Relaxed structures: InGaO3

In InGaO3, every O atom was replaced by Se or Te. Each began in the structure of InGaO3, and the atoms and the lattice relaxed within its symmetry.

InGaO3 (R32), relaxed in r2SCAN+SOC (VASP) (doubtful: the result may have an error that comes from the set-up or the analysis):
{"group": "R32", "cell": {"a": 5.278, "c": 13.943}, "sites": [["Ga", "6c", 0, 0, 0.3952], ["In", "6c", 0, 0, 0.1077], ["O", "9d", 0, 0.3242, 0], ["O", "9e", 0, 0.7217, 0.5]]}

InGaSe3 (R32), relaxed in r2SCAN+SOC (VASP) (doubtful: the result may have an error that comes from the set-up or the analysis):
{"group": "R32", "cell": {"a": 6.735, "c": 18.112}, "sites": [["Ga", "6c", 0, 0, 0.3962], ["In", "6c", 0, 0, 0.1041], ["Se", "9d", 0, 0.3159, 0], ["Se", "9e", 0, 0.7142, 0.5]]}

InGaTe3 (R32), relaxed in r2SCAN+SOC (VASP) (doubtful: the result may have an error that comes from the set-up or the analysis):
{"group": "R32", "cell": {"a": 7.314, "c": 19.746}, "sites": [["Ga", "6c", 0, 0, 0.3979], ["In", "6c", 0, 0, 0.102], ["Te", "9d", 0, 0.3153, 0], ["Te", "9e", 0, 0.7112, 0.5]]}
